Relaxed structures: Cs4ZnCdSb2H2

A uniaxial stress strained Cs4ZnCdSb2H2 along [001]. Positive strain is tensile. Indices refer to the conventional cell of the ordered crystal (Pm). The atoms and the rest of the lattice relaxed, so that the only stress is the imposed one.

Cs4ZnCdSb2H2 (Pm), relaxed in HSE06 (VASP):
{"group": "Pm", "cell": {"a": 7.901, "b": 4.681, "c": 10.943, "beta": 109.75}, "sites": [["Cd", "1a", 0.4518, 0, 0.2398], ["Cs", "1a", 0.7848, 0, 0.0458], ["Cs", "1a", 0.8058, 0, 0.5978], ["Cs", "1b", 0.1953, 0.5, 0.4108], ["Cs", "1b", 0.2168, 0.5, 0.9489], ["H", "1a", 0.2008, 0, 0.1689], ["H", "1b", 0.7758, 0.5, 0.8203], ["Sb", "1a", 0.3711, 0, 0.7191], ["Sb", "1b", 0.6508, 0.5, 0.2878], ["Zn", "1b", 0.547, 0.5, 0.7609]]}

Cs4ZnCdSb2H2 (Pm), -1% uniaxial strain along [001], relaxed in HSE06 (VASP):
{"group": "Pm", "cell": {"a": 7.916, "b": 4.686, "c": 10.837, "beta": 109.48}, "sites": [["Cd", "1a", 0.4525, 0, 0.2404], ["Cs", "1a", 0.7857, 0, 0.0453], ["Cs", "1a", 0.8068, 0, 0.5986], ["Cs", "1b", 0.1941, 0.5, 0.4099], ["Cs", "1b", 0.2164, 0.5, 0.9495], ["H", "1a", 0.2021, 0, 0.1702], ["H", "1b", 0.7745, 0.5, 0.8195], ["Sb", "1a", 0.3714, 0, 0.719], ["Sb", "1b", 0.6503, 0.5, 0.2877], ["Zn", "1b", 0.5463, 0.5, 0.7601]]}

Cs4ZnCdSb2H2 (Pm), -1% uniaxial strain along [001], relaxed in PBEsol (VASP):
{"group": "Pm", "cell": {"a": 7.786, "b": 4.623, "c": 10.479, "beta": 108.97}, "sites": [["Cd", "1a", 0.4524, 0, 0.2412], ["Cs", "1a", 0.7879, 0, 0.0422], ["Cs", "1a", 0.8087, 0, 0.6019], ["Cs", "1b", 0.1933, 0.5, 0.4068], ["Cs", "1b", 0.2137, 0.5, 0.9515], ["H", "1a", 0.2012, 0, 0.1726], ["H", "1b", 0.7744, 0.5, 0.8181], ["Sb", "1a", 0.3692, 0, 0.718], ["Sb", "1b", 0.6536, 0.5, 0.2882], ["Zn", "1b", 0.5456, 0.5, 0.7594]]}

Cs4ZnCdSb2H2 (Pm), -1% uniaxial strain along [001], relaxed in r2SCAN (VASP):
{"group": "Pm", "cell": {"a": 7.906, "b": 4.668, "c": 10.734, "beta": 109.02}, "sites": [["Cd", "1a", 0.4551, 0, 0.2404], ["Cs", "1a", 0.789, 0, 0.0422], ["Cs", "1a", 0.8076, 0, 0.6009], ["Cs", "1b", 0.1951, 0.5, 0.4073], ["Cs", "1b", 0.2125, 0.5, 0.9517], ["H", "1a", 0.2058, 0, 0.1726], ["H", "1b", 0.7686, 0.5, 0.8176], ["Sb", "1a", 0.3701, 0, 0.7195], ["Sb", "1b", 0.6529, 0.5, 0.287], ["Zn", "1b", 0.5433, 0.5, 0.7607]]}

Cs4ZnCdSb2H2 (Pm), -0.5% uniaxial strain along [001], relaxed in HSE06 (VASP):
{"group": "Pm", "cell": {"a": 7.908, "b": 4.684, "c": 10.891, "beta": 109.61}, "sites": [["Cd", "1a", 0.4522, 0, 0.2401], ["Cs", "1a", 0.7852, 0, 0.0454], ["Cs", "1a", 0.8064, 0, 0.5982], ["Cs", "1b", 0.1948, 0.5, 0.4103], ["Cs", "1b", 0.2165, 0.5, 0.9493], ["H", "1a", 0.2015, 0, 0.1693], ["H", "1b", 0.7751, 0.5, 0.8201], ["Sb", "1a", 0.3711, 0, 0.719], ["Sb", "1b", 0.6506, 0.5, 0.2878], ["Zn", "1b", 0.5465, 0.5, 0.7605]]}

Cs4ZnCdSb2H2 (Pm), -0.5% uniaxial strain along [001], relaxed in PBEsol (VASP):
{"group": "Pm", "cell": {"a": 7.779, "b": 4.62, "c": 10.532, "beta": 109.1}, "sites": [["Cd", "1a", 0.4521, 0, 0.2409], ["Cs", "1a", 0.7873, 0, 0.0425], ["Cs", "1a", 0.8081, 0, 0.6016], ["Cs", "1b", 0.194, 0.5, 0.4072], ["Cs", "1b", 0.2141, 0.5, 0.9513], ["H", "1a", 0.2006, 0, 0.172], ["H", "1b", 0.775, 0.5, 0.8184], ["Sb", "1a", 0.369, 0, 0.7181], ["Sb", "1b", 0.6539, 0.5, 0.2883], ["Zn", "1b", 0.5459, 0.5, 0.7597]]}

Cs4ZnCdSb2H2 (Pm), -0.5% uniaxial strain along [001], relaxed in r2SCAN (VASP):
{"group": "Pm", "cell": {"a": 7.899, "b": 4.665, "c": 10.788, "beta": 109.16}, "sites": [["Cd", "1a", 0.4548, 0, 0.2402], ["Cs", "1a", 0.7884, 0, 0.0425], ["Cs", "1a", 0.8072, 0, 0.6006], ["Cs", "1b", 0.1957, 0.5, 0.4077], ["Cs", "1b", 0.2129, 0.5, 0.9515], ["H", "1a", 0.2051, 0, 0.1721], ["H", "1b", 0.7692, 0.5, 0.8179], ["Sb", "1a", 0.3699, 0, 0.7195], ["Sb", "1b", 0.6532, 0.5, 0.2872], ["Zn", "1b", 0.5436, 0.5, 0.7608]]}

Cs4ZnCdSb2H2 (Pm), +0.5% uniaxial strain along [001], relaxed in HSE06 (VASP):
{"group": "Pm", "cell": {"a": 7.893, "b": 4.679, "c": 11.001, "beta": 109.9}, "sites": [["Cd", "1a", 0.4515, 0, 0.2394], ["Cs", "1a", 0.7843, 0, 0.0461], ["Cs", "1a", 0.8054, 0, 0.5974], ["Cs", "1b", 0.1959, 0.5, 0.4114], ["Cs", "1b", 0.217, 0.5, 0.9486], ["H", "1a", 0.2001, 0, 0.1679], ["H", "1b", 0.7765, 0.5, 0.8208], ["Sb", "1a", 0.3709, 0, 0.7192], ["Sb", "1b", 0.6511, 0.5, 0.288], ["Zn", "1b", 0.5473, 0.5, 0.7612]]}

Cs4ZnCdSb2H2 (Pm), +0.5% uniaxial strain along [001], relaxed in PBEsol (VASP):
{"group": "Pm", "cell": {"a": 7.764, "b": 4.614, "c": 10.638, "beta": 109.36}, "sites": [["Cd", "1a", 0.4515, 0, 0.2403], ["Cs", "1a", 0.7862, 0, 0.043], ["Cs", "1a", 0.8071, 0, 0.6008], ["Cs", "1b", 0.1954, 0.5, 0.4081], ["Cs", "1b", 0.2149, 0.5, 0.9511], ["H", "1a", 0.1993, 0, 0.1709], ["H", "1b", 0.7763, 0.5, 0.8192], ["Sb", "1a", 0.3685, 0, 0.7182], ["Sb", "1b", 0.6545, 0.5, 0.2885], ["Zn", "1b", 0.5464, 0.5, 0.7601]]}

Cs4ZnCdSb2H2 (Pm), +0.5% uniaxial strain along [001], relaxed in r2SCAN (VASP):
{"group": "Pm", "cell": {"a": 7.888, "b": 4.659, "c": 10.896, "beta": 109.44}, "sites": [["Cd", "1a", 0.4541, 0, 0.2399], ["Cs", "1a", 0.7871, 0, 0.0431], ["Cs", "1a", 0.8064, 0, 0.6], ["Cs", "1b", 0.1968, 0.5, 0.4085], ["Cs", "1b", 0.214, 0.5, 0.9512], ["H", "1a", 0.2039, 0, 0.1712], ["H", "1b", 0.7704, 0.5, 0.8184], ["Sb", "1a", 0.3696, 0, 0.7195], ["Sb", "1b", 0.6536, 0.5, 0.2874], ["Zn", "1b", 0.5441, 0.5, 0.7608]]}

Cs4ZnCdSb2H2 (Pm), +1% uniaxial strain along [001], relaxed in HSE06 (VASP):
{"group": "Pm", "cell": {"a": 7.885, "b": 4.677, "c": 11.056, "beta": 110.03}, "sites": [["Cd", "1a", 0.4511, 0, 0.2391], ["Cs", "1a", 0.7839, 0, 0.0464], ["Cs", "1a", 0.805, 0, 0.5969], ["Cs", "1b", 0.1965, 0.5, 0.412], ["Cs", "1b", 0.2171, 0.5, 0.9484], ["H", "1a", 0.1994, 0, 0.1669], ["H", "1b", 0.7773, 0.5, 0.8214], ["Sb", "1a", 0.3708, 0, 0.7193], ["Sb", "1b", 0.6512, 0.5, 0.288], ["Zn", "1b", 0.5477, 0.5, 0.7615]]}

Cs4ZnCdSb2H2 (Pm), +1% uniaxial strain along [001], relaxed in PBEsol (VASP):
{"group": "Pm", "cell": {"a": 7.758, "b": 4.611, "c": 10.69, "beta": 109.49}, "sites": [["Cd", "1a", 0.4512, 0, 0.24], ["Cs", "1a", 0.7856, 0, 0.0432], ["Cs", "1a", 0.8066, 0, 0.6004], ["Cs", "1b", 0.1961, 0.5, 0.4085], ["Cs", "1b", 0.2153, 0.5, 0.9509], ["H", "1a", 0.1987, 0, 0.1702], ["H", "1b", 0.7769, 0.5, 0.8196], ["Sb", "1a", 0.3683, 0, 0.7182], ["Sb", "1b", 0.6548, 0.5, 0.2886], ["Zn", "1b", 0.5466, 0.5, 0.7603]]}

Cs4ZnCdSb2H2 (Pm), +1% uniaxial strain along [001], relaxed in r2SCAN (VASP):
{"group": "Pm", "cell": {"a": 7.882, "b": 4.656, "c": 10.95, "beta": 109.59}, "sites": [["Cd", "1a", 0.4531, 0, 0.2397], ["Cs", "1a", 0.7863, 0, 0.0436], ["Cs", "1a", 0.8062, 0, 0.5996], ["Cs", "1b", 0.197, 0.5, 0.409], ["Cs", "1b", 0.2144, 0.5, 0.9507], ["H", "1a", 0.2025, 0, 0.1707], ["H", "1b", 0.7719, 0.5, 0.8187], ["Sb", "1a", 0.3701, 0, 0.7194], ["Sb", "1b", 0.6532, 0.5, 0.2876], ["Zn", "1b", 0.5453, 0.5, 0.7609]]}

Cs4ZnCdSb2H2 (Pm), +1% uniaxial strain along [001], other dimensions held, relaxed in HSE06 (VASP):
{"group": "Pm", "cell": {"a": 7.91, "b": 4.682, "c": 11.056, "beta": 109.94}, "sites": [["Cd", "1a", 0.4513, 0, 0.2391], ["Cs", "1a", 0.7838, 0, 0.0463], ["Cs", "1a", 0.8044, 0, 0.5967], ["Cs", "1b", 0.1966, 0.5, 0.4121], ["Cs", "1b", 0.2177, 0.5, 0.9485], ["H", "1a", 0.2003, 0, 0.1673], ["H", "1b", 0.7764, 0.5, 0.8211], ["Sb", "1a", 0.3713, 0, 0.7194], ["Sb", "1b", 0.6507, 0.5, 0.2879], ["Zn", "1b", 0.5476, 0.5, 0.7615]]}

Cs4ZnCdSb2H2 (Pm), +1% uniaxial strain along [001], other dimensions held, relaxed in PBEsol (VASP):
{"group": "Pm", "cell": {"a": 7.78, "b": 4.616, "c": 10.69, "beta": 109.4}, "sites": [["Cd", "1a", 0.4514, 0, 0.24], ["Cs", "1a", 0.7855, 0, 0.0431], ["Cs", "1a", 0.806, 0, 0.6002], ["Cs", "1b", 0.1962, 0.5, 0.4087], ["Cs", "1b", 0.2158, 0.5, 0.9511], ["H", "1a", 0.1996, 0, 0.1705], ["H", "1b", 0.776, 0.5, 0.8193], ["Sb", "1a", 0.3688, 0, 0.7184], ["Sb", "1b", 0.6542, 0.5, 0.2884], ["Zn", "1b", 0.5465, 0.5, 0.7603]]}

Cs4ZnCdSb2H2 (Pm), +1% uniaxial strain along [001], other dimensions held, relaxed in r2SCAN (VASP):
{"group": "Pm", "cell": {"a": 7.903, "b": 4.662, "c": 10.95, "beta": 109.47}, "sites": [["Cd", "1a", 0.4533, 0, 0.2398], ["Cs", "1a", 0.7862, 0, 0.0434], ["Cs", "1a", 0.8057, 0, 0.5994], ["Cs", "1b", 0.1971, 0.5, 0.4092], ["Cs", "1b", 0.2152, 0.5, 0.951], ["H", "1a", 0.2034, 0, 0.1711], ["H", "1b", 0.771, 0.5, 0.8184], ["Sb", "1a", 0.3705, 0, 0.7196], ["Sb", "1b", 0.6527, 0.5, 0.2874], ["Zn", "1b", 0.545, 0.5, 0.7608]]}
